Relaxed structures: MgCuP

Films of MgCuP with (10-10) faces were cut to different thicknesses. Each has the bulk's composition, and bare surfaces. Indices refer to the conventional cell of the ordered crystal (P-62m). The in-plane lattice was held at the bulk's, and all atoms relaxed.

MgCuP (P-62m), relaxed in r2SCAN:
{"group": "P-62m", "cell": {"a": 6.315, "c": 3.8}, "sites": [["Cu", "3g", 0, 0.7491, 0.5], ["Mg", "3f", 0, 0.4114, 0], ["P", "1a", 0, 0, 0], ["P", "2d", "1/3", "2/3", 0.5]]}

MgCuP (P-62m), relaxed in PBEsol:
{"group": "P-62m", "cell": {"a": 6.278, "c": 3.788}, "sites": [["Cu", "3g", 0, 0.7501, 0.5], ["Mg", "3f", 0, 0.413, 0], ["P", "1a", 0, 0, 0], ["P", "2d", "1/3", "2/3", 0.5]]}

MgCuP (P-62m), relaxed in r2SCAN+rVV10:
{"group": "P-62m", "cell": {"a": 6.296, "c": 3.79}, "sites": [["Cu", "3g", 0, 0.7495, 0.5], ["Mg", "3f", 0, 0.412, 0], ["P", "1a", 0, 0, 0], ["P", "2d", "1/3", "2/3", 0.5]]}

The (10-10) surface of MgCuP (P-62m), 5.4 Å film, relaxed in r2SCAN:
9
Lattice="6.3149 0 0 0 3.7997 0 0 0 17.4905" pbc="T T F"
Mg 4.728 0 6.613
P 6.298 1.9 6.825
Cu 2.192 1.9 7.519
Mg 0.473 0 8.745
P 3.116 0 8.745
Cu 4.708 1.9 8.745
Cu 2.192 1.9 9.972
P 6.298 1.9 10.665
Mg 4.728 0 10.877

The (10-10) surface of MgCuP (P-62m), 5.4 Å film, relaxed in PBEsol:
9
Lattice="6.2778 0 0 0 3.7876 0 0 0 17.4905" pbc="T T F"
Mg 4.675 0 6.599
P 6.272 1.894 6.828
Cu 2.199 1.894 7.517
Mg 0.458 0 8.745
P 3.097 0 8.745
Cu 4.681 1.894 8.745
Cu 2.199 1.894 9.973
P 6.272 1.894 10.662
Mg 4.675 0 10.891

The (10-10) surface of MgCuP (P-62m), 5.4 Å film, relaxed in r2SCAN+rVV10:
9
Lattice="6.2963 0 0 0 3.7902 0 0 0 17.4905" pbc="T T F"
Mg 4.707 0 6.604
P 6.282 1.895 6.83
Cu 2.193 1.895 7.519
Mg 0.467 0 8.745
P 3.109 0 8.745
Cu 4.69 1.895 8.745
Cu 2.193 1.895 9.971
P 6.282 1.895 10.661
Mg 4.707 0 10.887

The (10-10) surface of MgCuP (P-62m), 10.9 Å film, relaxed in r2SCAN:
18
Lattice="6.3149 0 0 0 3.7997 0 0 0 22.9273" pbc="T T F"
Mg 4.754 0 6.604
P 6.307 1.9 6.855
Cu 2.193 1.9 7.613
P 3.136 0 8.626
Mg 0.518 0 8.662
Cu 4.739 1.9 8.741
Cu 2.357 1.9 10.139
P 6.303 1.9 10.576
Mg 4.425 0 10.934
Mg 1.268 0 11.994
P 3.146 1.9 12.351
Cu 5.514 1.9 12.788
Cu 1.582 1.9 14.186
Mg 3.675 0 14.266
P 6.293 0 14.302
Cu 5.35 1.9 15.314
P 3.15 1.9 16.072
Mg 1.597 0 16.324

The (10-10) surface of MgCuP (P-62m), 10.9 Å film, relaxed in PBEsol:
18
Lattice="6.2778 0 0 0 3.7876 0 0 0 22.9273" pbc="T T F"
Mg 4.695 0 6.604
P 0.002 1.894 6.868
Cu 2.194 1.894 7.623
Mg 0.502 0 8.673
P 3.117 0 8.655
Cu 4.704 1.894 8.747
Cu 2.353 1.894 10.143
P 6.272 1.894 10.574
Mg 4.412 0 10.95
Mg 1.273 0 11.977
P 3.133 1.894 12.354
Cu 5.491 1.894 12.784
Cu 1.565 1.894 14.181
Mg 3.641 0 14.254
P 6.256 0 14.272
Cu 5.333 1.894 15.305
P 3.141 1.894 16.059
Mg 1.556 0 16.324

The (10-10) surface of MgCuP (P-62m), 10.9 Å film, relaxed in r2SCAN+rVV10:
18
Lattice="6.2963 0 0 0 3.7902 0 0 0 22.9273" pbc="T T F"
Mg 4.729 0 6.604
P 6.289 1.895 6.863
Cu 2.192 1.895 7.618
P 3.127 0 8.64
Mg 0.512 0 8.666
Cu 4.722 1.895 8.75
Cu 2.354 1.895 10.14
P 6.287 1.895 10.576
Mg 4.418 0 10.941
Mg 1.27 0 11.986
P 3.139 1.895 12.351
Cu 5.502 1.895 12.787
Cu 1.574 1.895 14.177
Mg 3.66 0 14.262
P 6.275 0 14.288
Cu 5.34 1.895 15.309
P 3.141 1.895 16.065
Mg 1.581 0 16.324

The (10-10) surface of MgCuP (P-62m), 16.3 Å film, relaxed in r2SCAN:
27
Lattice="6.3149 0 0 0 3.7997 0 0 0 28.3642" pbc="T T F"
Mg 4.761 0 6.591
P 0.001 1.9 6.835
Cu 2.205 1.9 7.6
Mg 0.524 0 8.643
P 3.144 0 8.625
Cu 4.744 1.9 8.726
Cu 2.366 1.9 10.13
P 6.305 1.9 10.551
Mg 4.453 0 10.931
Mg 1.264 0 11.939
P 3.146 1.9 12.355
Cu 5.506 1.9 12.81
Mg 3.704 0 14.182
P 6.295 0 14.182
Cu 1.57 1.9 14.182
Cu 5.506 1.9 15.555
P 3.146 1.9 16.009
Mg 1.264 0 16.425
Mg 4.453 0 17.433
P 6.305 1.9 17.813
Cu 2.366 1.9 18.235
Cu 4.744 1.9 19.638
Mg 0.524 0 19.721
P 3.144 0 19.739
Cu 2.205 1.9 20.764
P 0.001 1.9 21.529
Mg 4.761 0 21.773

The (10-10) surface of MgCuP (P-62m), 16.3 Å film, relaxed in PBEsol:
27
Lattice="6.2778 0 0 0 3.7876 0 0 0 28.3642" pbc="T T F"
Mg 4.7 0 6.607
P 0.01 1.894 6.864
Cu 2.205 1.894 7.623
Mg 0.507 0 8.672
P 3.123 0 8.668
Cu 4.708 1.894 8.748
Cu 2.359 1.894 10.149
P 6.271 1.894 10.567
Mg 4.434 0 10.962
Mg 1.268 0 11.942
P 3.131 1.894 12.368
Cu 5.482 1.894 12.822
Mg 3.675 0 14.182
P 6.262 0 14.182
Cu 1.556 1.894 14.182
Cu 5.482 1.894 15.543
P 3.131 1.894 15.997
Mg 1.268 0 16.422
Mg 4.434 0 17.402
P 6.271 1.894 17.797
Cu 2.359 1.894 18.216
Cu 4.708 1.894 19.616
Mg 0.507 0 19.692
P 3.123 0 19.696
Cu 2.205 1.894 20.741
P 0.01 1.894 21.5
Mg 4.7 0 21.757

The (10-10) surface of MgCuP (P-62m), 16.3 Å film, relaxed in r2SCAN+rVV10:
27
Lattice="6.2963 0 0 0 3.7902 0 0 0 28.3642" pbc="T T F"
Mg 4.735 0 6.599
P 0.001 1.895 6.851
Cu 2.202 1.895 7.613
P 3.135 0 8.646
Mg 0.518 0 8.656
Cu 4.726 1.895 8.743
Cu 2.362 1.895 10.138
P 6.289 1.895 10.56
Mg 4.444 0 10.945
Mg 1.265 0 11.941
P 3.138 1.895 12.361
Cu 5.493 1.895 12.816
Mg 3.691 0 14.182
P 6.279 0 14.182
Cu 1.564 1.895 14.182
Cu 5.493 1.895 15.549
P 3.138 1.895 16.003
Mg 1.265 0 16.423
Mg 4.444 0 17.419
P 6.289 1.895 17.804
Cu 2.362 1.895 18.226
Cu 4.726 1.895 19.621
Mg 0.518 0 19.708
P 3.135 0 19.718
Cu 2.202 1.895 20.751
P 0.001 1.895 21.513
Mg 4.735 0 21.765

The (10-10) surface of MgCuP (P-62m), 21.7 Å film, relaxed in r2SCAN:
36
Lattice="6.3149 0 0 0 3.7997 0 0 0 33.801" pbc="T T F"
Mg 4.766 0 6.575
P 0.005 1.9 6.821
Cu 2.209 1.9 7.585
Mg 0.529 0 8.628
P 3.148 0 8.607
Cu 4.75 1.9 8.711
Cu 2.37 1.9 10.112
P 6.31 1.9 10.539
Mg 4.455 0 10.912
Mg 1.267 0 11.928
P 3.15 1.9 12.336
Cu 5.511 1.9 12.796
Mg 3.706 0 14.162
P 6.301 0 14.182
Cu 1.572 1.9 14.166
Cu 5.51 1.9 15.54
P 3.145 1.9 15.983
Mg 1.291 0 16.424
Mg 4.448 0 17.377
P 6.302 1.9 17.818
Cu 2.352 1.9 18.261
Mg 0.548 0 19.639
P 3.144 0 19.619
Cu 4.729 1.9 19.635
Cu 2.354 1.9 21.005
P 6.307 1.9 21.465
Mg 4.424 0 21.873
Mg 1.297 0 22.889
P 3.152 1.9 23.262
Cu 5.527 1.9 23.689
Cu 1.592 1.9 25.09
Mg 3.687 0 25.173
P 6.306 0 25.194
Cu 5.366 1.9 26.216
P 3.162 1.9 26.98
Mg 1.609 0 27.226

The (10-10) surface of MgCuP (P-62m), 21.7 Å film, relaxed in PBEsol:
36
Lattice="6.2778 0 0 0 3.7876 0 0 0 33.801" pbc="T T F"
Mg 4.704 0 6.61
P 0.011 1.894 6.869
Cu 2.206 1.894 7.628
Mg 0.51 0 8.674
P 3.125 0 8.668
Cu 4.712 1.894 8.752
Cu 2.363 1.894 10.149
P 6.275 1.894 10.571
Mg 4.436 0 10.959
Mg 1.269 0 11.947
P 3.134 1.894 12.366
Cu 5.486 1.894 12.824
Mg 3.677 0 14.179
P 6.267 0 14.195
Cu 1.558 1.894 14.184
Cu 5.484 1.894 15.541
P 3.13 1.894 15.989
Mg 1.291 0 16.434
Mg 4.43 0 17.367
P 6.269 1.894 17.812
Cu 2.345 1.894 18.26
Mg 0.538 0 19.622
P 3.128 0 19.606
Cu 4.697 1.894 19.617
Cu 2.347 1.894 20.977
P 6.273 1.894 21.435
Mg 4.408 0 21.854
Mg 1.297 0 22.842
P 3.136 1.894 23.23
Cu 5.502 1.894 23.652
Cu 1.573 1.894 25.049
Mg 3.649 0 25.127
P 6.264 0 25.133
Cu 5.345 1.894 26.173
P 3.15 1.894 26.933
Mg 1.565 0 27.191

The (10-10) surface of MgCuP (P-62m), 21.7 Å film, relaxed in r2SCAN+rVV10:
36
Lattice="6.2963 0 0 0 3.7902 0 0 0 33.801" pbc="T T F"
Mg 4.739 0 6.592
P 0.004 1.895 6.845
Cu 2.206 1.895 7.606
Mg 0.522 0 8.648
P 3.138 0 8.636
Cu 4.731 1.895 8.736
Cu 2.366 1.895 10.129
P 6.293 1.895 10.556
Mg 4.445 0 10.934
Mg 1.267 0 11.938
P 3.142 1.895 12.35
Cu 5.497 1.895 12.81
Mg 3.692 0 14.17
P 6.284 0 14.189
Cu 1.565 1.895 14.175
Cu 5.496 1.895 15.541
P 3.137 1.895 15.986
Mg 1.29 0 16.428
Mg 4.438 0 17.373
P 6.285 1.895 17.815
Cu 2.348 1.895 18.26
Mg 0.544 0 19.631
P 3.135 0 19.612
Cu 4.714 1.895 19.626
Cu 2.349 1.895 20.991
P 6.29 1.895 21.451
Mg 4.415 0 21.863
Mg 1.297 0 22.867
P 3.144 1.895 23.245
Cu 5.514 1.895 23.672
Cu 1.583 1.895 25.065
Mg 3.67 0 25.153
P 6.286 0 25.165
Cu 5.354 1.895 26.195
P 3.153 1.895 26.956
Mg 1.591 0 27.209
